Relaxed structures: InGa2Al2Sb5

In InGa2Al2Sb5, every Sb atom was replaced by P or As. Each began in the structure of InGa2Al2Sb5, and the atoms and the lattice relaxed within its symmetry.

InGa2Al2P5 (Imm2), relaxed in PBE (VASP):
{"group": "Imm2", "cell": {"a": 3.952, "b": 19.762, "c": 5.601}, "sites": [["Al", "4d", 0, 0.2027, 0.9986], ["Ga", "4d", 0, 0.3967, 0.0007], ["In", "2a", 0, 0, 0.0001], ["P", "2b", 0, 0.5, 0.782], ["P", "4d", 0, 0.1069, 0.7421], ["P", "4d", 0, 0.2997, 0.7425]]}

InGa2Al2As5 (Imm2), held on the lattice of InGa2Al2Sb5, relaxed in PBE (VASP):
{"group": "Imm2", "cell": {"a": 4.46, "b": 22.27, "c": 6.304}, "sites": [["Al", "4d", 0, 0.2024, 0.9947], ["As", "2b", 0, 0.5, 0.7779], ["As", "4d", 0, 0.1062, 0.7459], ["As", "4d", 0, 0.2986, 0.7404], ["Ga", "4d", 0, 0.3961, 0.0016], ["In", "2a", 0, 0, 0.007]]}
